Relaxed structures: MoCoNiCu

Films of MoCoNiCu with (100) faces were cut to different thicknesses. Each has the bulk's composition, and bare surfaces. The in-plane lattice was held at the bulk's, and all atoms relaxed.

The (100) surface of MoCoNiCu (I-4m2), 3.6 Å film, relaxed in PBE (GPAW):
8
Lattice="3.591 0 0 0 7.5159 0 0 0 14.7949" pbc="T T F"
Cu 1.796 3.891 5.855
Ni 0 1.403 6.522
Mo 0 6.066 6.838
Co 0 3.671 7.44
Co 1.796 7.429 7.355
Mo 1.796 2.308 7.957
Ni 1.796 5.161 8.273
Cu 0 0.133 8.94

The (100) surface of MoCoNiCu (I-4m2), 5.4 Å film, relaxed in PBE (GPAW):
12
Lattice="3.591 0 0 0 7.5159 0 0 0 16.5897" pbc="T T F"
Cu 1.796 3.774 6.489
Mo 0 5.738 6.502
Ni 0 1.857 6.568
Co 1.796 7.366 6.591
Cu 0 0.004 8.295
Mo 1.796 1.921 8.295
Co 0 3.849 8.295
Ni 1.796 5.609 8.295
Ni 0 1.857 10.022
Co 1.796 7.366 9.998
Cu 1.796 3.774 10.1
Mo 0 5.738 10.088

The (100) surface of MoCoNiCu (I-4m2), 7.2 Å film, relaxed in PBE (GPAW):
16
Lattice="3.591 0 0 0 7.5159 0 0 0 18.3846" pbc="T T F"
Cu 1.796 3.804 6.398
Ni 0 1.781 6.495
Mo 0 5.78 6.563
Co 1.796 7.389 6.719
Mo 1.796 1.896 8.12
Co 0 3.806 8.175
Ni 1.796 5.624 8.346
Cu 0 7.499 8.425
Ni 0 1.866 10.039
Cu 1.796 3.741 9.96
Co 1.796 0.048 10.21
Mo 0 5.654 10.264
Co 0 3.631 11.666
Mo 1.796 2.022 11.822
Ni 1.796 5.539 11.89
Cu 0 0.046 11.987
